Relaxed structures: LiSbTe2

Biaxial strain was applied to LiSbTe2 in the (0001) plane. Positive strain is tensile. Indices refer to the conventional cell of the ordered crystal (R-3m). The atoms and the rest of the lattice relaxed, so that the only stress is the imposed one.

LiSbTe2 (R-3m), relaxed in PBE (Quantum ESPRESSO):
{"group": "R-3m", "cell": {"a": 4.341, "c": 21.145}, "sites": [["Li", "3b", 0, 0, 0.5], ["Sb", "3a", 0, 0, 0], ["Te", "6c", 0, 0, 0.2473]]}

LiSbTe2 (R-3m), -1% biaxial strain in the (0001) plane, relaxed in PBE (Quantum ESPRESSO):
{"group": "R-3m", "cell": {"a": 4.298, "c": 21.315}, "sites": [["Li", "3b", 0, 0, 0.5], ["Sb", "3a", 0, 0, 0], ["Te", "6c", 0, 0, 0.2472]]}

LiSbTe2 (R-3m), -2% biaxial strain in the (0001) plane, relaxed in PBE (Quantum ESPRESSO):
{"group": "R-3m", "cell": {"a": 4.255, "c": 21.485}, "sites": [["Li", "3b", 0, 0, 0.5], ["Sb", "3a", 0, 0, 0], ["Te", "6c", 0, 0, 0.247]]}

LiSbTe2 (R-3m), -3% biaxial strain in the (0001) plane, relaxed in PBE (Quantum ESPRESSO):
{"group": "R-3m", "cell": {"a": 4.211, "c": 21.653}, "sites": [["Li", "3b", 0, 0, 0.5], ["Sb", "3a", 0, 0, 0], ["Te", "6c", 0, 0, 0.2468]]}

LiSbTe2 (R-3m), -3% biaxial strain in the (0001) plane, other dimensions held, relaxed in PBE (Quantum ESPRESSO):
{"group": "R-3m", "cell": {"a": 4.211, "c": 21.146}, "sites": [["Li", "3b", 0, 0, 0.5], ["Sb", "3a", 0, 0, 0], ["Te", "6c", 0, 0, 0.2455]]}
